Relaxed structures: TiSnS4

A uniaxial stress strained TiSnS4 along [001]. Positive strain is tensile. Indices refer to the conventional cell of the ordered crystal (Imma). The atoms and the rest of the lattice relaxed, so that the only stress is the imposed one.

TiSnS4 (Imma), -1% uniaxial strain along [001], relaxed in PBE (VASP):
{"group": "Imma", "cell": {"a": 6.994, "b": 7.464, "c": 10.281}, "sites": [["S", "8h", 0, 0.0213, 0.2548], ["S", "8i", 0.2465, 0.25, 0.4919], ["Sn", "4a", 0, 0, 0], ["Ti", "4c", 0.25, 0.25, 0.25]]}

TiSnS4 (Imma), -0.5% uniaxial strain along [001], relaxed in PBE (VASP):
{"group": "Imma", "cell": {"a": 6.987, "b": 7.449, "c": 10.333}, "sites": [["S", "8h", 0, 0.0207, 0.2541], ["S", "8i", 0.246, 0.25, 0.4911], ["Sn", "4a", 0, 0, 0], ["Ti", "4c", 0.25, 0.25, 0.25]]}

TiSnS4 (Imma), +0.5% uniaxial strain along [001], relaxed in PBE (VASP):
{"group": "Imma", "cell": {"a": 6.973, "b": 7.421, "c": 10.437}, "sites": [["S", "8h", 0, 0.0197, 0.2526], ["S", "8i", 0.2452, 0.25, 0.4895], ["Sn", "4a", 0, 0, 0], ["Ti", "4c", 0.25, 0.25, 0.25]]}

TiSnS4 (Imma), +1% uniaxial strain along [001], relaxed in PBE (VASP):
{"group": "Imma", "cell": {"a": 6.967, "b": 7.408, "c": 10.489}, "sites": [["S", "8h", 0, 0.0193, 0.2519], ["S", "8i", 0.2449, 0.25, 0.4887], ["Sn", "4a", 0, 0, 0], ["Ti", "4c", 0.25, 0.25, 0.25]]}

TiSnS4 (Imma), +1% uniaxial strain along [001], other dimensions held, relaxed in PBE (VASP):
{"group": "Imma", "cell": {"a": 6.98, "b": 7.435, "c": 10.489}, "sites": [["S", "8h", 0, 0.0202, 0.2519], ["S", "8i", 0.2456, 0.25, 0.4887], ["Sn", "4a", 0, 0, 0], ["Ti", "4c", 0.25, 0.25, 0.25]]}
